Crystal record: Sc3BiN2 (P63/mmc)

Sc3BiN2 was built from Sc3InN2 (P63/mmc) by replacing In by Bi.

How was it computed?
We optimised the atoms and lattice with plane-wave r2SCAN in VASP, keeping the symmetry. For comparison we relaxed it with PBEsol (VASP) and the machine-learned potential PET-OMat-S.

Computing times, on virtual CPUs of a shared Intel Xeon server
Method | k-points | One run
r2SCAN (VASP) | 11×11×2 | not given
r2SCAN (GPAW) | 11×11×2 | 52 min on 8 CPUs
PBEsol (VASP) | 11×11×2 | not given
TM (VASP) | 11×11×2 | not given
PET-OMat-S | n/a | under 1 s on 1 CPU
One run is the wall time to compute the 12-atom cell from scratch, at fixed geometry with those k-points, plus any analysis of its bands, orbitals and charges, which differs between methods.

The density of states is a broadened average over interpolated bands, and can be 20% or more from the value at the Fermi level itself.

Where are the atoms?
data_Sc3BiN2
_symmetry_space_group_name_H-M 'P63/mmc'
_symmetry_Int_Tables_number 194
_cell_length_a 3.329
_cell_length_b 3.329
_cell_length_c 19.44
_cell_angle_alpha 90
_cell_angle_beta 90
_cell_angle_gamma 120
loop_
_atom_site_label
_atom_site_fract_x
_atom_site_fract_y
_atom_site_fract_z
N1 0.6667 0.3333 0.0686
Sc1 0 0 0
Sc2 0.3333 0.6667 0.1241
Bi1 0 0 0.25

What does the calculation predict?
Property | r2SCAN | PBEsol | PET-OMat-S
Formation energy (eV/atom) | −1.602 | −1.570 | −1.447
Volume per atom (Å³) | 15.54 | 15.15 | 15.74
Bulk modulus (GPa) | n/a | n/a | 117
Density of states within 0.4 eV of E_F (states/eV per atom) | 0.37 | 0.36 | n/a

It has no band gap in r2SCAN, and the states at the Fermi level are mainly Sc d.

What is known of its stability?
At 0 K, PET-OMat-S finds no imaginary vibration in a supercell of 48 atoms.